Relaxed structures: EuMg5

The crystal structure of EuMg5 was changed from P6/mmm to F-43m, Cmmm or C2/m. The composition was held, and the atoms and the lattice relaxed within each structure's symmetry.

EuMg5 (P6/mmm), spin-polarized, relaxed in r2SCAN (VASP):
{"group": "P6/mmm", "cell": {"a": 6.092, "c": 4.991}, "sites": [["Eu", "1a", 0, 0, 0], ["Mg", "2c", "1/3", "2/3", 0], ["Mg", "3g", 0, 0.5, 0.5]]}

EuMg5 (F-43m), spin-polarized, relaxed in r2SCAN (VASP):
{"group": "F-43m", "cell": {"a": 8.552}, "sites": [["Eu", "4a", 0, 0, 0], ["Mg", "4c", 0.25, 0.25, 0.25], ["Mg", "16e", 0.1249, 0.1249, 0.6249]]}

EuMg5 (F-43m), spin-polarized, relaxed in HSE12s (our DFT code):
{"group": "F-43m", "cell": {"a": 8.684}, "sites": [["Eu", "4a", 0, 0, 0], ["Mg", "4c", 0.25, 0.25, 0.25], ["Mg", "16e", 0.1246, 0.1246, 0.6246]]}

EuMg5 (F-43m), spin-polarized, relaxed in HSE06 (our DFT code):
{"group": "F-43m", "cell": {"a": 8.657}, "sites": [["Eu", "4a", 0, 0, 0], ["Mg", "4c", 0.25, 0.25, 0.25], ["Mg", "16e", 0.1247, 0.1247, 0.6247]]}

EuMg5 (Cmmm), spin-polarized, not the ground state, relaxed in r2SCAN (VASP):
{"group": "Cmmm", "cell": {"a": 5.217, "b": 11.269, "c": 5.171}, "sites": [["Eu", "2a", 0, 0, 0], ["Mg", "2c", 0, 0.5, 0.5], ["Mg", "4i", 0, 0.3239, 0], ["Mg", "4j", 0, 0.1808, 0.5]]}

EuMg5 (Cmmm), spin-polarized, not the ground state, relaxed in HSE12s (our DFT code):
{"group": "Cmmm", "cell": {"a": 5.338, "b": 11.316, "c": 5.279}, "sites": [["Eu", "2a", 0, 0, 0], ["Mg", "2c", 0, 0.5, 0.5], ["Mg", "4i", 0, 0.3244, 0], ["Mg", "4j", 0, 0.1842, 0.5]]}

EuMg5 (Cmmm), spin-polarized, not the ground state, relaxed in HSE06 (our DFT code):
{"group": "Cmmm", "cell": {"a": 5.319, "b": 11.267, "c": 5.263}, "sites": [["Eu", "2a", 0, 0, 0], ["Mg", "2c", 0, 0.5, 0.5], ["Mg", "4i", 0, 0.3245, 0], ["Mg", "4j", 0, 0.1831, 0.5]]}

EuMg5 (C2/m), spin-polarized, relaxed in HSE12s (our DFT code):
{"group": "C2/m", "cell": {"a": 12.201, "b": 3.555, "c": 7.875, "beta": 109.25}, "sites": [["Eu", "2a", 0, 0, 0], ["Mg", "2c", 0, 0, 0.5], ["Mg", "4i", 0.1662, 0.5, 0.3677], ["Mg", "4i", 0.1878, 0.5, 0.8111]]}

EuMg5 (C2/m), spin-polarized, relaxed in HSE06 (our DFT code):
{"group": "C2/m", "cell": {"a": 12.146, "b": 3.543, "c": 7.854, "beta": 109.31}, "sites": [["Eu", "2a", 0, 0, 0], ["Mg", "2c", 0, 0, 0.5], ["Mg", "4i", 0.1662, 0.5, 0.3664], ["Mg", "4i", 0.1872, 0.5, 0.8119]]}
